Crystal record: InIBr2 (Cm)

InIBr2 was built from InClBr2 (Cm) by replacing Cl by I.

HSE06+D3: hybrid DFT (VASP), gave the structure
r2SCAN+D3(BJ): meta-GGA DFT (our DFT code), relaxed for itself
MACE-MPA-0+D3(BJ): machine-learned potential, relaxed for itself

Computing times, on virtual CPUs of a shared AMD EPYC server
Method | k-points | One run
HSE06+D3 (VASP) | 2×2×2 | not given
r2SCAN+D3(BJ) (our DFT code) | 5×5×4 | 1.9 min on 1 CPU
r2SCAN+rVV10 (VASP) | 5×5×4 | not given
B1WC (VASP) | 3×3×2 | not given
HSE06+BSE (VASP) | 5×5×5 | not given
MACE-MPA-0+D3(BJ) | n/a | under 1 s on 1 CPU
One run is the wall time to compute the 8-atom cell from scratch, at fixed geometry with those k-points, plus any analysis of its bands, orbitals and charges, which differs between methods. Semilocal runs correct the energies, forces and stresses of HSE06+D3 (VASP) for a coarse k-mesh, and a single run's time leaves them out. The time of a method with +BSE in its name includes its semilocal bands and screening, but not the run whose gap it borrows.

Spin-orbit coupling is left out of the properties listed below, though the crystal holds I. The formation energy's elemental references include the Br2 molecule and the I2 molecule. HSE06+D3 (VASP): In tests on layered crystals, this functional mostly had a layer's own lattice within 1%, but put the layers 2 to 3% too far apart. The HSE06+D3 k-mesh is coarse, which can put its gap about 0.1 eV off.

{"space_group": "Cm (No. 8)", "abc_angstrom": [7.033, 12.016, 7.191], "angles": [90, 108.38, 90], "sites": [["I", "4b", 0.2485, 0.3324, 0.2404], ["Br", "2a", 0.2245, 0, 0.2128], ["Br", "2a", 0.7941, 0, 0.7617], ["Br", "4b", 0.2417, 0.183, 0.7657], ["In", "4b", 0.0016, 0.1655, 0.9926]]}

Band gap (eV): HSE06+D3 gives 3.10, r2SCAN+D3(BJ) gives 2.45
Formation energy (eV/atom): r2SCAN+D3(BJ) gives −1.109, MACE-MPA-0+D3(BJ) gives −1.048
Volume per atom (Å³): HSE06+D3 gives 36.04, r2SCAN+D3(BJ) gives 34.75, MACE-MPA-0+D3(BJ) gives 34.76
Bulk modulus (GPa): MACE-MPA-0+D3(BJ) gives 10
Shear modulus (GPa): MACE-MPA-0+D3(BJ) gives 6

In HSE06+D3 the gap is nearly direct; the valence edge is mainly I p; the conduction edge is mainly In s and Br p. rVV10 in our DFT code disagrees on the band gap, giving 1.49 eV. Excitons were added by the Bethe-Salpeter equation (HSE06+BSE, in VASP), on r2SCAN bands moved rigidly to the gap of HSE06+D3. In tests, such excitons' binding energies lay 10 to 90% above those of published calculations. The ions are held still. In a polar crystal their screening weakens the real binding, at times severalfold if it is well under 1 eV. In HSE06+BSE, the lowest direct exciton's binding energy is 0.86 eV. The binding energy counts from the smallest direct gap, and that exciton is dark or weak.

At 0 K, HSE06+D3 finds no imaginary vibration at the zone centre.